Rb2Fe2Zn4O7 (P42/mnm)

The starting structure is that of K2Zn6O7 (P42nm), with the Zn on one of its sites replaced by Fe, and K replaced by Rb.

VASP relaxed the atoms and the lattice in PBE+U, with PBE PAW potentials (O, Fe_pv, Zn, Rb_sv), a 520 eV cutoff, Gaussian smearing of 0.05 eV, U = 5.3 eV on Fe d and 2×2×7 k-points along the computed cell's own vectors. r2SCAN was run once at that geometry, with no U, from the same starting spins. The spins are collinear and spin–orbit coupling is left out, so no moment has an orbital part. An atom's moment is the part within a sphere round it, so the atoms' moments needn't add up to the cell's. In a test, such moments on V to Ni lay typically 0.2 to 0.4 μB from measured ordered moments. In a test, a search of spin orders like the one below ended with antiparallel spins for three in four known antiferromagnets, and with parallel ones for seven in eight ferromagnets.

Computing times, on virtual CPUs of a shared Intel Xeon server
Method | k-points | Work | Runs | Total CPU time
PBE+U (VASP) | 2×2×7 | 1 cell of 30 atoms, relaxed | 6 | 7.2 h
r2SCAN (VASP) | 2×2×7 | 1 cell of 30 atoms, fixed geometry | 1 | 2.5 h
A total includes any relaxation, mostly from another method's geometry, and further runs for band edges, spin states, other properties or references, whose cells and meshes can differ.

The PBE+U formation energy is against the pure elements, each relaxed by the same method but with no U on Fe. It includes the fitted corrections of Wang et al. (2021) that the Materials Project uses: −0.687 eV for each O and −2.256 eV for each Fe. In a test on known compounds, such values lay typically 0.05 eV per atom from measured enthalpies, and over 0.18 in one case of ten. It doesn't show whether the crystal is stable against other compounds.

The crystal is tetragonal (P42/mnm). Its 30-atom cell in fractional coordinates:
a, b, c = 11.084, 11.084, 3.462 Å; α, β, γ = 90°, 90°, 90°
O 0.0038 0.3158 0.5009
O 0.1842 0.5038 0.0009
O 0.3158 0.0038 0.5009
O 0.8158 0.4962 0.0009
O 0.6961 0.3039 0.5009
O 0.5 0.5 0.0009
O 0.1961 0.1961 0.0009
O 0.3039 0.6961 0.5009
O 0.8039 0.8039 0.0009
O 0.9962 0.6842 0.5009
O 0.4962 0.8158 0.0009
O 0 0 0.5009
O 0.6842 0.9962 0.5009
O 0.5038 0.1842 0.0009
Fe 0.8779 0.8779 0.5009
Fe 0.6221 0.3779 0.0009
Fe 0.1221 0.1221 0.5009
Fe 0.3779 0.6221 0.0009
Zn 0.5898 0.1493 0.5009
Zn 0.0898 0.3507 0.0009
Zn 0.1493 0.5898 0.5009
Zn 0.9102 0.6493 0.0009
Zn 0.3507 0.0898 0.0009
Zn 0.4102 0.8507 0.5009
Zn 0.6493 0.9102 0.0009
Zn 0.8507 0.4102 0.5009
Rb 0.3545 0.3545 0.5009
Rb 0.8545 0.1455 0.0009
Rb 0.6455 0.6455 0.5009
Rb 0.1455 0.8545 0.0009

Spin moments in μB, in the same order of atoms:
PBE+U: −0.02 −0.01 −0.01 0.01 0.04 0.00 −0.04 −0.04 0.04 0.02 −0.02 0.00 0.01 0.02 3.68 3.68 −3.68 −3.68 0.00 0.00 0.00 0.00 0.00 0.00 0.00 0.00 0.00 0.00 0.00 0.00
r2SCAN: −0.03 −0.02 −0.02 0.02 0.09 0.00 −0.09 −0.09 0.09 0.03 −0.03 0.00 0.02 0.03 3.52 3.52 −3.52 −3.52 0.00 0.00 0.00 0.00 0.00 0.00 0.00 0.00 0.00 0.00 0.00 0.00

Net spin moment of the 30-atom cell: PBE+U gives 0.00 μB, r2SCAN gives 0.00 μB
Formation energy: PBE+U gives −1.631 eV/atom
Volume: PBE+U gives 14.17 Å³ per atom

In PBE+U the state given has antiparallel spins that cancel, and a gap at the computed k-points. Its spins started with sizes of 5 μB on Fe. The crystal was first relaxed from a start with parallel spins, and two other patterns of signs were then tried at that geometry. The lower lay 28 meV per atom of Fe below the first state, so it was relaxed in its turn and is the one given. The first had parallel spins, with a net moment of 16.00 μB for this cell. An order that wasn't tried may lie lower. The relaxation kept the symmetry of the atoms and their starting spins. Any distortions of under 0.02 Å were then averaged out. The crystal started in the space group P42nm and ended in P42/mnm. That change may belong to this one state at 0 K, and need not be seen in a sample.